Tetragonal Sc5In3 from first principles

This crystal was built from Sc5Al3 (P4/mmm) by replacing Al by In, then relaxing it anew from a structure of space group I4/mmm.

Method
Quantum ESPRESSO relaxed the cell in PBEsol, with GBRV 1.5 ultrasoft PBEsol pseudopotentials, cutoffs of 50 Ry for the orbitals and 400 Ry for the density, and Gaussian smearing of 0.1 eV. That geometry also served for r2SCAN (VASP). A copy was also relaxed with the machine-learned potential MACE-MPA-0.

Computing times, on virtual CPUs of a shared Intel Xeon server
Method | k-points | One run
PBEsol (Quantum ESPRESSO) | 8×8×8 | 4.1 min on 8 CPUs
r2SCAN (VASP) | 8×8×8 | not given
MACE-MPA-0 | n/a | under 1 s on 1 CPU
One run is the wall time to compute the 8-atom cell from scratch, at fixed geometry with those k-points, plus any analysis of its bands, orbitals and charges, which differs between methods.

The density of states is a broadened average over interpolated bands, and can be 20% or more from the value at the Fermi level itself.

Properties
Property | PBEsol | MACE-MPA-0 | r2SCAN
Formation energy (eV/atom) | −0.393 | −0.364 | n/a
Volume per atom (Å³) | 21.99 | 23.21 | n/a
Bulk modulus (GPa) | n/a | 60 | n/a
Density of states at E_F (states/eV per atom) | 1.31 | n/a | 1.12

It has no band gap in PBEsol, and the states at the Fermi level are mainly Sc d.

Stability
At 0 K, MACE-MPA-0 finds no imaginary vibration in a supercell of 32 atoms. In PBEsol another structure, of space group C2/m, lies 10 meV/atom lower.

Structure
{"space_group": "I4/mmm (No. 139)", "abc_angstrom": [4.452, 4.452, 17.747], "angles": [90, 90, 90], "sites": [["In", "2b", 0, 0, 0.5], ["In", "4e", 0, 0, 0.2518], ["Sc", "2a", 0, 0, 0], ["Sc", "8g", 0, 0.5, 0.1296]]}